Relaxed structures: WTiSe4

In WTiSe4, every W atom was replaced by Nb, Mo or Re. Each began in the structure of WTiSe4, and the atoms and the lattice relaxed within its symmetry.

WTiSe4 (Cmmm), unstable to distortion according to a learned potential, relaxed in PBEsol (VASP):
{"group": "Cmmm", "cell": {"a": 8.625, "b": 8.799, "c": 3.379}, "sites": [["Se", "4h", 0.2083, 0.5, 0.5], ["Se", "4i", 0, 0.2075, 0], ["Ti", "2b", 0, 0.5, 0], ["W", "2d", 0, 0, 0.5]]}

WTiSe4 (Cmmm), unstable to distortion according to a learned potential, relaxed in OFR2 (VASP):
{"group": "Cmmm", "cell": {"a": 8.614, "b": 8.791, "c": 3.428}, "sites": [["Se", "4h", 0.2069, 0.5, 0.5], ["Se", "4i", 0, 0.2058, 0], ["Ti", "2b", 0, 0.5, 0], ["W", "2d", 0, 0, 0.5]]}

WTiSe4 (Cmmm), unstable to distortion according to a learned potential, relaxed in LDA (SIESTA):
{"group": "Cmmm", "cell": {"a": 8.615, "b": 8.787, "c": 3.398}, "sites": [["Se", "4h", 0.2076, 0.5, 0.5], ["Se", "4i", 0, 0.2079, 0], ["Ti", "2b", 0, 0.5, 0], ["W", "2d", 0, 0, 0.5]]}

NbTiSe4 (Cmmm), unstable to distortion according to a learned potential, relaxed in r2SCAN (VASP):
{"group": "Cmmm", "cell": {"a": 8.806, "b": 8.936, "c": 3.529}, "sites": [["Nb", "2d", 0, 0, 0.5], ["Se", "4h", 0.1998, 0.5, 0.5], ["Se", "4i", 0, 0.2049, 0], ["Ti", "2b", 0, 0.5, 0]]}

NbTiSe4 (Cmmm), unstable to distortion according to a learned potential, relaxed in OFR2 (VASP):
{"group": "Cmmm", "cell": {"a": 8.761, "b": 8.877, "c": 3.486}, "sites": [["Nb", "2d", 0, 0, 0.5], ["Se", "4h", 0.201, 0.5, 0.5], ["Se", "4i", 0, 0.2069, 0], ["Ti", "2b", 0, 0.5, 0]]}

NbTiSe4 (Cmmm), unstable to distortion according to a learned potential, relaxed in LDA (SIESTA):
{"group": "Cmmm", "cell": {"a": 8.742, "b": 8.865, "c": 3.459}, "sites": [["Nb", "2d", 0, 0, 0.5], ["Se", "4h", 0.2021, 0.5, 0.5], ["Se", "4i", 0, 0.2088, 0], ["Ti", "2b", 0, 0.5, 0]]}

MoTiSe4 (Cmmm), unstable to distortion according to a learned potential, relaxed in r2SCAN (VASP):
{"group": "Cmmm", "cell": {"a": 8.671, "b": 8.815, "c": 3.469}, "sites": [["Mo", "2d", 0, 0, 0.5], ["Se", "4h", 0.2049, 0.5, 0.5], ["Se", "4i", 0, 0.2047, 0], ["Ti", "2b", 0, 0.5, 0]]}

MoTiSe4 (Cmmm), unstable to distortion according to a learned potential, relaxed in PBEsol (VASP):
{"group": "Cmmm", "cell": {"a": 8.635, "b": 8.775, "c": 3.369}, "sites": [["Mo", "2d", 0, 0, 0.5], ["Se", "4h", 0.208, 0.5, 0.5], ["Se", "4i", 0, 0.2083, 0], ["Ti", "2b", 0, 0.5, 0]]}

MoTiSe4 (Cmmm), unstable to distortion according to a learned potential, relaxed in OFR2 (VASP):
{"group": "Cmmm", "cell": {"a": 8.631, "b": 8.768, "c": 3.424}, "sites": [["Mo", "2d", 0, 0, 0.5], ["Se", "4h", 0.2063, 0.5, 0.5], ["Se", "4i", 0, 0.2067, 0], ["Ti", "2b", 0, 0.5, 0]]}

MoTiSe4 (Cmmm), unstable to distortion according to a learned potential, relaxed in LDA (SIESTA):
{"group": "Cmmm", "cell": {"a": 8.627, "b": 8.768, "c": 3.393}, "sites": [["Mo", "2d", 0, 0, 0.5], ["Se", "4h", 0.2072, 0.5, 0.5], ["Se", "4i", 0, 0.2087, 0], ["Ti", "2b", 0, 0.5, 0]]}

ReTiSe4 (Cmmm), unstable to distortion according to a learned potential, relaxed in PBEsol (VASP):
{"group": "Cmmm", "cell": {"a": 8.541, "b": 8.733, "c": 3.361}, "sites": [["Re", "2d", 0, 0, 0.5], ["Se", "4h", 0.2104, 0.5, 0.5], ["Se", "4i", 0, 0.2075, 0], ["Ti", "2b", 0, 0.5, 0]]}

ReTiSe4 (Cmmm), unstable to distortion according to a learned potential, relaxed in OFR2 (VASP):
{"group": "Cmmm", "cell": {"a": 8.522, "b": 8.702, "c": 3.431}, "sites": [["Re", "2d", 0, 0, 0.5], ["Se", "4h", 0.2081, 0.5, 0.5], ["Se", "4i", 0, 0.2052, 0], ["Ti", "2b", 0, 0.5, 0]]}

ReTiSe4 (Cmmm), unstable to distortion according to a learned potential, relaxed in LDA (SIESTA):
{"group": "Cmmm", "cell": {"a": 8.523, "b": 8.702, "c": 3.402}, "sites": [["Re", "2d", 0, 0, 0.5], ["Se", "4h", 0.209, 0.5, 0.5], ["Se", "4i", 0, 0.2073, 0], ["Ti", "2b", 0, 0.5, 0]]}
